Relaxed structures: TiNi4

Superlattices of TiNi4 and TiPt4 were built with (11-20) interfaces. Each has n planes of Ni and then n of Pt, and n was varied. Indices refer to the conventional cell of the ordered crystal (R-3m). On the cubic axes of the simpler crystal in which Ti and Ni aren't told apart, (11-20) is of the type {110}. Each stands free: its atoms and lattice relaxed, so the two kinds of layer share one in-plane lattice. The two pure crystals are given unstrained, in the same structure.

TiNi2Pt2 (P2/m), 1 + 1 superlattice, spin-polarized, relaxed in PBEsol:
{"group": "P2/m", "cell": {"a": 4.515, "b": 2.705, "c": 10.885, "beta": 95.29}, "sites": [["Ni", "2n", 0.1086, 0.5, 0.8004], ["Ni", "2n", 0.2974, 0.5, 0.4019], ["Pt", "2m", 0.2032, 0, 0.5989], ["Pt", "2m", 0.3871, 0, 0.1989], ["Ti", "1a", 0, 0, 0], ["Ti", "1e", 0.5, 0.5, 0]]}

TiNi2Pt2 (P2/m), 1 + 1 superlattice, spin-polarized, relaxed in HSE06 (doubtful):
{"group": "P2/m", "cell": {"a": 4.619, "b": 2.802, "c": 10.931, "beta": 94.35}, "sites": [["Ni", "2n", 0.0953, 0.5, 0.7973], ["Ni", "2n", 0.2887, 0.5, 0.3987], ["Pt", "2m", 0.2098, 0, 0.598], ["Pt", "2m", 0.4025, 0, 0.1925], ["Ti", "1a", 0, 0, 0], ["Ti", "1e", 0.5, 0.5, 0]]}

TiNi2Pt2 (P2/c), 2 + 2 superlattice, spin-polarized, relaxed in PBEsol:
{"group": "P2/c", "cell": {"a": 10.991, "b": 5.3, "c": 4.604, "beta": 97.29}, "sites": [["Ni", "4g", 0.2018, 0.1253, 0.1463], ["Ni", "4g", 0.4014, 0.1215, 0.5485], ["Pt", "4g", 0.196, 0.3582, 0.6437], ["Pt", "4g", 0.4011, 0.3571, 0.0473], ["Ti", "2e", 0, 0.1182, 0.75], ["Ti", "2e", 0, 0.3752, 0.25]]}

TiPt4 (R-3m), relaxed in PBEsol:
{"group": "R-3m", "cell": {"a": 2.767, "c": 33.998}, "sites": [["Pt", "6c", 0, 0, 0.2006], ["Pt", "6c", 0, 0, 0.3962], ["Ti", "3a", 0, 0, 0]]}

TiPt4 (R-3m), relaxed in HSE06:
{"group": "R-3m", "cell": {"a": 2.787, "c": 33.908}, "sites": [["Pt", "6c", 0, 0, 0.201], ["Pt", "6c", 0, 0, 0.3953], ["Ti", "3a", 0, 0, 0]]}
